Relaxed structures: Ga2SeS

Sheets with different numbers of (0001) layers were taken from layered Ga2SeS, stacked as in the bulk. Each sheet stands free in vacuum, and its atoms and in-plane lattice relaxed.

Ga2SeS (P3m1), relaxed in PBE+D3(BJ) (GPAW):
{"group": "P3m1", "cell": {"a": 3.694, "c": 15.616}, "sites": [["Ga", "1a", 0, 0, 0.4139], ["Ga", "1a", 0, 0, 0.5709], ["Ga", "1b", "1/3", "2/3", 0.0861], ["Ga", "1b", "1/3", "2/3", 0.929], ["S", "1a", 0, 0, 0.1536], ["S", "1c", "2/3", "1/3", 0.3463], ["Se", "1a", 0, 0, 0.8506], ["Se", "1c", "2/3", "1/3", 0.6494]]}

A sheet of Ga2SeS (P3m1), 1 layer, relaxed in PBE+D3(BJ) (GPAW):
4
Lattice="3.6913 0 0 -1.8457 3.1968 0 0 0 17.7317" pbc="T T F"
Se 0 0 6.491
Ga 0 2.131 7.722
Ga 0 2.131 10.178
S 0 0 11.241

A sheet of Ga2SeS (P3m1), 2 layers, relaxed in PBE+D3(BJ) (GPAW):
8
Lattice="3.6924 0 0 -1.8462 3.1977 0 0 0 25.4736" pbc="T T F"
Se 0 0 6.474
Ga 0 2.132 7.704
Ga 0 2.132 10.159
S 0 0 11.216
S 1.846 1.066 14.256
Ga 0 0 15.314
Ga 0 0 17.769
Se 1.846 1.066 18.999

A sheet of Ga2SeS (P3m1), 4 layers, relaxed in PBE+D3(BJ) (GPAW):
16
Lattice="3.6931 0 0 -1.8465 3.1983 0 0 0 41.089" pbc="T T F"
Se 0 0 6.478
Ga 0 2.132 7.707
Ga 0 2.132 10.162
S 0 0 11.218
S 1.847 1.066 14.241
Ga 0 0 15.296
Ga 0 0 17.748
Se 1.847 1.066 18.974
Se 0 0 22.116
Ga 0 2.132 23.341
Ga 0 2.132 25.793
S 0 0 26.848
S 1.847 1.066 29.869
Ga 0 0 30.926
Ga 0 0 33.38
Se 1.847 1.066 34.609
